Crystal record: SnPBr (P-4m2)

The starting structure is that of GeS2 (P4_2/nmc), with S replaced by equal parts of P and Br and Ge replaced by Sn in one ordered arrangement.

Method
We optimised the atoms and lattice with plane-wave rev-vdW-DF2 in VASP, keeping the symmetry.

Computing times, on virtual CPUs of a shared server
Method | k-points | One run
rev-vdW-DF2 (VASP) | 9×9×3 | 2.3 min on 1 CPU
r2SCAN+rVV10 (VASP) | 9×9×3 | 3.7 min on 1 CPU
HSE06 (VASP) | 5×5×2 | 6.2 min on 2 CPUs
One run is the wall time to compute the 6-atom cell from scratch, at fixed geometry with those k-points, plus any analysis of its bands, orbitals and charges, which differs between methods.

A machine-learned potential finds that this structure, once disturbed, distorts and gains at least 417 meV per atom. The density of states is a broadened average over interpolated bands, and can be 20% or more from the value at the Fermi level itself. The formation energy's elemental references include the Br2 molecule and orthorhombic P.

Structure
data_SnPBr
_symmetry_space_group_name_H-M 'P-4m2'
_symmetry_Int_Tables_number 115
_cell_length_a 3.832
_cell_length_b 3.832
_cell_length_c 12.605
_cell_angle_alpha 90
_cell_angle_beta 90
_cell_angle_gamma 90
loop_
_atom_site_label
_atom_site_fract_x
_atom_site_fract_y
_atom_site_fract_z
P1 0 0.5 0.3689
Br1 0.5 0 0.1676
Sn1 0 0 0.5
Sn2 0.5 0.5 0

Properties
Formation energy (eV/atom): rev-vdW-DF2 gives −0.002
Volume per atom (Å³): rev-vdW-DF2 gives 30.84
Density of states at E_F (states/eV per atom): rev-vdW-DF2 gives 0.41

It has no band gap in rev-vdW-DF2, and the states at the Fermi level are mainly P p. Local-orbital LDA in the program CP2K disagrees on the volume per atom, giving 28.15 Å³.